Ca2Fe2Ge2N (C2/m)

The starting structure is a calculated one, made by putting other elements into a structure from the Materials Project or the Crystallography Open Database and relaxing it with the learned potential PET-OMat.

How was it computed?
VASP relaxed the cell in PBEsol, with PBE PAW potentials (N, Ca_sv, Fe, Ge_d), a 520 eV cutoff, Gaussian smearing of 0.1 eV. A copy was also relaxed with the machine-learned potential MACE-MPA-0.

Computing times, on virtual CPUs of a shared Intel Xeon server
Method | k-points | One run
PBEsol (VASP) | 11×11×7 | not given
r2SCAN (GPAW) | 11×11×7 | 41 min on 8 CPUs
MS-PBEl (VASP) | 11×11×7 | not given
MACE-MPA-0 | n/a | under 1 s on 1 CPU
PBEsol+DMFT (w2dynamics) | 10×10×10 | not given
One run is the wall time to compute the 7-atom cell from scratch, at fixed geometry with those k-points, plus any analysis of its bands, orbitals and charges, which differs between methods. DMFT's k-points and times are for primitive cells, which can have fewer atoms, and one run covers its bands and all the iterations of its loop.

The properties listed below are for a state with no moment on Fe. The density of states is a broadened average over interpolated bands, and can be 20% or more from the value at the Fermi level itself.

Where are the atoms?
data_Ca2Fe2Ge2N
_symmetry_space_group_name_H-M 'C2/m'
_symmetry_Int_Tables_number 12
_cell_length_a 10.64
_cell_length_b 3.928
_cell_length_c 6.871
_cell_angle_alpha 90
_cell_angle_beta 128.98
_cell_angle_gamma 90
loop_
_atom_site_label
_atom_site_fract_x
_atom_site_fract_y
_atom_site_fract_z
N1 0 0 0
Ca1 0.559 0 0.2872
Fe1 0.1912 0 0.0854
Ge1 0.1637 0 0.719

What does the calculation predict?
Property | Method and value
Formation energy (eV/atom) | PBEsol gives −0.673, MACE-MPA-0 gives −0.568
Volume per atom (Å³) | PBEsol gives 15.95, MACE-MPA-0 gives 16.65
Bulk modulus (GPa) | MACE-MPA-0 gives 63
Density of states at E_F (states/eV per atom) | PBEsol gives 0.48

It has no band gap in PBEsol, and the states at the Fermi level are mainly Fe d. Dynamical mean-field theory (PBEsol+DMFT in w2dynamics; U = 7.2 eV and J = 0.82 eV on Fe d; a static U of 6 eV on N p) describes the paramagnet at 600 K. Such results depend on U and J, and some true Mott insulators stay metals. The paramagnet is a Fermi liquid. It has a mass enhancement of 1.4 and no large unscreened d moment.

What is known of its stability?
At 0 K, MACE-MPA-0 finds no imaginary vibration in a supercell of 56 atoms.